Relaxed structures: TaTe2

One point defect at a time was put into TaTe2: Te vacancy (site 1 of 3); O interstitial. The perfect cell has 27 atoms. Its lattice was held, and the atoms relaxed.

A neutral Te vacancy (site 1 of 3) in TaTe2 (C2/m), 27-atom cell, relaxed in PBE+D3(BJ) (VASP):
26
Lattice="-7.2452 5.4078 -0.1521 7.2452 5.4078 0.1521 3.3619 0 -8.6171" pbc="T T T"
Te 5.518 1.911 -8.528
Ta 3.276 3.646 -8.546
Ta 3.276 7.17 -8.546
Te 5.518 8.904 -8.528
Ta 4.384 5.408 -6.241
Ta 4.399 1.818 -6.107
Te -4.89 5.408 -6.098
Ta 4.399 8.997 -6.107
Te 2.326 3.615 -5.873
Te 2.326 7.2 -5.873
Te -0.84 5.408 -5.388
Te 6.418 3.633 -5.318
Te 6.418 7.182 -5.318
Te -3.021 3.597 -3.365
Te -3.021 7.218 -3.365
Te 4.215 5.408 -3.277
Te -6.165 5.408 -2.833
Ta -1.002 1.773 -2.569
Te 1.052 3.635 -2.566
Te 1.052 7.18 -2.566
Ta -1.002 9.043 -2.569
Ta -1.024 5.408 -2.468
Ta -7.205 5.408 -0.159
Te -2.171 1.772 -0.142
Te -2.265 5.408 -0.101
Te -2.171 9.044 -0.142

A neutral O interstitial in TaTe2 (C2/m), 27-atom cell, relaxed in PBE+D3(BJ) (VASP):
28
Lattice="-7.2452 5.4078 -0.1521 7.2452 5.4078 0.1521 3.3619 0 -8.6171" pbc="T T T"
Te 5.347 5.408 -8.54
Te 5.535 1.756 -8.45
Te 5.535 9.06 -8.45
Te 9.101 5.408 -6.232
Ta 4.309 5.408 -6.112
Ta 4.305 1.62 -6.03
Te 2.313 3.53 -5.974
Te 2.313 7.285 -5.974
Ta 4.305 9.196 -6.03
Te -0.684 5.408 -5.437
Te 6.283 3.554 -5.298
Te 6.283 7.261 -5.298
O -3.724 5.408 -5.198
Te -3.027 3.546 -3.259
Te -3.027 7.27 -3.259
Te 4.142 5.408 -3.226
Te -6.151 5.408 -2.919
Te 1.03 3.563 -2.691
Te 1.03 7.253 -2.691
Ta -1.019 1.731 -2.558
Ta -1 5.408 -2.573
Ta -1.019 9.085 -2.558
Te -2.295 1.818 -0.214
Te -2.295 8.998 -0.214
Te -2.056 5.408 -0.141
Ta -0.041 3.383 -0.046
Ta -0.041 7.433 -0.046
Ta 7.217 5.408 0.078
